Orthorhombic CoPdPAs from first principles

This crystal was modelled from CoNiPAs (Pmm2; itself made from NiAs by substitution) by replacing Ni by Pd.

The geometry is from r2SCAN (VASP, 450 eV cutoff) under symmetry constraints. Values from PBEsol (VASP) and the machine-learned potential MACE-MPA-0 follow a separate relaxation.

Computing times, on virtual CPUs of a shared Intel Xeon server
Method | k-points | One run
r2SCAN (VASP) | 10×7×6 | 5.3 min on 2 CPUs
PBEsol (VASP) | 10×7×6 | 2.2 min on 1 CPU
TPSS (VASP) | 10×7×6 | 6.9 min on 2 CPUs
MACE-MPA-0 | n/a | under 1 s on 1 CPU
One run is the wall time to compute the 8-atom cell from scratch, at fixed geometry with those k-points, plus any analysis of its bands, orbitals and charges, which differs between methods.

A machine-learned potential finds that this structure, once disturbed, distorts and gains at least 51 meV per atom. The properties listed below are for a state with no moment on Co. The formation energy's elemental references include orthorhombic P. The density of states is a broadened average over interpolated bands, and can be 20% or more from the value at the Fermi level itself.

data_CoPdPAs
_symmetry_space_group_name_H-M 'Pmm2'
_symmetry_Int_Tables_number 25
_cell_length_a 3.448
_cell_length_b 5.507
_cell_length_c 6.111
_cell_angle_alpha 90
_cell_angle_beta 90
_cell_angle_gamma 90
loop_
_atom_site_label
_atom_site_fract_x
_atom_site_fract_y
_atom_site_fract_z
P1 0.5 0 0.1427
P2 0 0 0.6935
Co1 0 0.2219 0.0003
Pd1 0.5 0.2416 0.5019
As1 0 0.5 0.3005
As2 0.5 0.5 0.8587

Method | Formation energy (eV/atom) | Volume per atom (Å³) | Density of states at E_F (states/eV per atom)
r2SCAN | −0.257 | 14.50 | 0.46
PBEsol | −0.342 | 14.22 | 0.62
MACE-MPA-0 | −0.271 | 14.91 | n/a

It has no band gap in r2SCAN.

At 0 K, MACE-MPA-0 finds it unstable, with imaginary vibration at the zone centre (down to 63i cm⁻¹).